Relaxed structures: Cu3PSe4

The amount of B in Cu3PSe4 was varied, by putting it in place of one Cu atom (site 2 of 2) in cells of 32 and 16 atoms. In each cell the atoms and the lattice relaxed.

Cu3PSe4 (Pmn21), relaxed in r2SCAN0 (our DFT code):
{"group": "Pmn2_1", "cell": {"a": 7.688, "b": 6.669, "c": 6.382}, "sites": [["Cu", "2a", 0, 0.1499, 0.9992], ["Cu", "4b", 0.2453, 0.3216, 0.4865], ["P", "2a", 0, 0.8252, 0.4968], ["Se", "2a", 0, 0.1371, 0.6187], ["Se", "2a", 0, 0.8178, 0.147], ["Se", "4b", 0.2372, 0.6658, 0.6113]]}

B substituting for Cu (site 2 of 2) in Cu3PSe4 (Pmn21), 8.33% B, relaxed in r2SCAN (our DFT code) (doubtful: the cells may differ in a second way, such as a distortion that only some of them made, so their differences needn't come from the stated change):
32
Lattice="-0.1928 -6.6812 -6.3616 0.16 6.6194 -6.3006 7.8662 0.2342 6.346" pbc="T T T"
Se -0.016 -1.07 -10.318
Se 1.593 4.186 -7.41
Se -0.056 -5.307 -7.167
Se 2.142 -2.135 -7.177
Se 3.937 1.143 -7.008
Cu 1.933 -4.337 -6.252
Cu 0.095 -1.29 -6.314
P 3.937 -1.018 -6.271
Cu 1.839 2.064 -6.319
Se -0.014 -1.336 -3.956
Se 3.814 -1.148 -4.032
Se 1.81 -4.268 -3.886
Se 1.998 2.347 -3.938
Se 5.917 2.267 -3.827
Cu 2.249 4.654 -3.203
Cu 3.874 -5.394 -3.095
Cu 5.861 -1.925 -3.094
Cu 3.895 1.065 -3.082
P 0.189 1.232 -3.061
P 7.769 1.226 -3.07
B 1.13 -2.615 -2.979
Cu 6.039 4.54 -3.039
Se 7.774 1.187 -0.815
Se 5.888 -2.029 -0.711
Se 4.076 1.205 -0.69
Se 6.005 4.659 -0.645
P 3.951 -0.973 -0.005
Cu 7.972 5.975 -0.027
Cu 5.716 -4.302 0.078
Cu 5.972 2.389 0.155
Se 4.05 -0.905 2.305
Se 6.132 2.442 2.526

B substituting for Cu (site 2 of 2) in Cu3PSe4 (Pmn21), 8.33% B, relaxed in PBEsol (our DFT code) (doubtful: this method may have relaxed the cell to another structure than the given one):
32
Lattice="-0.1599 -6.643 -6.3915 -0.0396 6.504 -6.2436 7.765 0.1377 6.4381" pbc="T T T"
Se -0.117 -5.295 -7.202
Se 1.922 -2.262 -7.206
Se 3.737 0.992 -6.954
Cu 1.862 -4.432 -6.266
Cu 0.012 -1.255 -6.295
P 3.675 -1.179 -6.251
Cu 1.736 2.059 -6.325
Cu -0.034 5.621 -6.33
Se 0.044 -1.34 -3.97
Se 1.883 -4.272 -3.93
Se 7.567 -0.98 -3.872
Se 1.92 2.266 -3.946
Se 3.47 -1.342 -3.788
Se 4.019 5.554 -3.792
Se 5.634 2.105 -3.695
B 1.622 -2.361 -3.167
Cu 1.987 4.532 -3.197
Cu 3.823 -5.391 -3.083
P 0.101 1.159 -3.082
Cu 3.654 0.894 -2.965
P 7.553 1.129 -2.968
Cu 5.588 -2.028 -2.944
Cu 5.826 4.341 -2.884
Se 1.555 -2.346 -1.177
Se 7.583 1.077 -0.7
Se 5.746 -2.124 -0.595
Se 3.935 1.069 -0.617
Se 5.787 4.485 -0.517
Cu 5.626 -4.361 0.192
P 3.824 -1.083 0.163
Cu 5.789 2.251 0.254
Se 5.973 2.367 2.594

B substituting for Cu (site 2 of 2) in Cu3PSe4 (Pmn21), 8.33% B, relaxed in SOGGA (VASP) (doubtful: the cells may differ in a second way, such as a distortion that only some of them made, so their differences needn't come from the stated change):
32
Lattice="-0.1715 -6.5678 -6.3036 0.1232 6.5066 -6.2422 7.7513 0.1994 6.2977" pbc="T T T"
Se -0.031 -1.073 -10.225
Se 1.575 4.139 -7.308
Se -0.053 -5.202 -7.101
Se 2.082 -2.137 -7.128
Se 3.865 1.122 -6.961
Cu 0.108 -1.237 -6.251
Cu 1.811 2.021 -6.255
Cu 1.916 -4.294 -6.183
P 3.864 -1.032 -6.223
Se 3.662 -1.235 -3.971
Se -0.021 -1.263 -3.916
Se 2.006 2.266 -3.913
Se 4.104 5.599 -3.941
Se 1.805 -4.199 -3.844
Se 5.794 2.217 -3.793
Cu 2.169 4.532 -3.18
Cu 3.84 -5.303 -3.08
Cu 3.858 0.957 -3.062
P 0.172 1.178 -3.053
Cu 5.731 -1.852 -3.045
P 7.671 1.204 -3.041
Cu 5.916 4.45 -2.989
B 1.178 -2.516 -2.949
Se 7.644 1.163 -0.785
Se 5.823 -2.025 -0.696
Se 3.998 1.161 -0.7
Se 5.93 4.546 -0.634
P 3.875 -1.006 -0.003
Cu 7.829 5.866 0.011
Cu 5.64 -4.263 0.093
Cu 5.849 2.326 0.175
Se 6.018 2.414 2.511

B substituting for Cu (site 2 of 2) in Cu3PSe4 (Pmn21), 16.7% B, relaxed in r2SCAN (our DFT code):
16
Lattice="0.1492 0.0245 6.2549 0.3486 6.8464 0.0068 -7.5269 -0.3836 -0.1626" pbc="T T T"
P -3.586 5.567 0.014
Cu -1.774 2.197 0.199
Se -5.189 2.579 2.032
Se -7.177 5.218 2.237
Se -3.593 5.59 2.428
Se -1.642 2.063 2.56
B -5.353 4.391 2.856
P -7.211 0.657 2.99
Cu -3.749 1.015 3.202
Cu -1.631 4.401 3.271
Se -5.353 4.139 4.903
Se -7.339 0.692 5.3
Se -3.437 0.868 5.564
Se -1.561 4.475 5.669
Cu -5.478 2.014 5.954
Cu -7.05 5.295 6.077

B substituting for Cu (site 2 of 2) in Cu3PSe4 (Pmn21), 16.7% B, relaxed in PBEsol (our DFT code):
16
Lattice="0.1455 0.0371 6.2124 0.3227 6.7942 0.0211 -7.4099 -0.3586 -0.1607" pbc="T T T"
P -3.592 5.525 -0.003
Cu -1.748 2.205 0.198
Se -5.145 2.547 2.059
Se -3.548 5.547 2.432
Se 0.318 5.547 2.386
Se -1.628 2.067 2.534
B -5.28 4.389 2.85
P -7.051 0.704 2.953
Cu -3.69 1 3.18
Cu -1.617 4.362 3.251
Se -5.28 4.138 4.897
Se -7.227 0.728 5.274
Se -3.386 0.911 5.513
Se -1.546 4.46 5.619
Cu -5.403 2.035 5.961
Cu -6.963 5.299 6.058

B substituting for Cu (site 2 of 2) in Cu3PSe4 (Pmn21), 16.7% B, relaxed in SOGGA (VASP):
16
Lattice="0.1487 0.0081 6.1582 0.3357 6.8246 -0.011 -7.3282 -0.3779 -0.1633" pbc="T T T"
P -3.555 5.512 -0.036
Cu -1.717 2.21 0.205
Se -5.076 2.58 2.003
Se -3.501 5.579 2.38
Se 0.304 5.586 2.364
Se -1.615 2.051 2.53
B -5.205 4.414 2.794
P -6.944 0.665 2.898
Cu -3.695 0.998 3.151
Cu -1.605 4.354 3.191
Se -5.199 4.116 4.841
Se -7.121 0.677 5.213
Se -3.307 0.819 5.465
Se -1.512 4.421 5.555
Cu -5.293 1.995 5.851
Cu -6.877 5.291 5.986

B substituting for Cu (site 2 of 2) in Cu3PSe4 (Pmn21), 16.7% B, relaxed in HSE06 (our DFT code):
16
Lattice="-0.036 -0.0453 6.1547 0.3751 6.9283 -0.081 -7.5994 -0.4118 0.069" pbc="T T T"
Cu -5.708 2.171 0.028
Cu -7.267 5.396 0.044
Cu -1.88 2.037 0.127
Se -3.703 5.591 2.281
Se -5.455 2.617 2.37
Se -1.727 1.963 2.497
Se -7.285 5.237 2.483
B -5.39 4.506 2.916
P -7.353 0.577 3.148
Cu -3.836 0.964 3.109
Cu -1.711 4.322 3.127
Se -5.31 4.333 5.114
Se -7.533 0.688 5.427
Se -3.84 0.679 5.505
Se -1.728 4.357 5.564
P -3.559 5.503 6.063
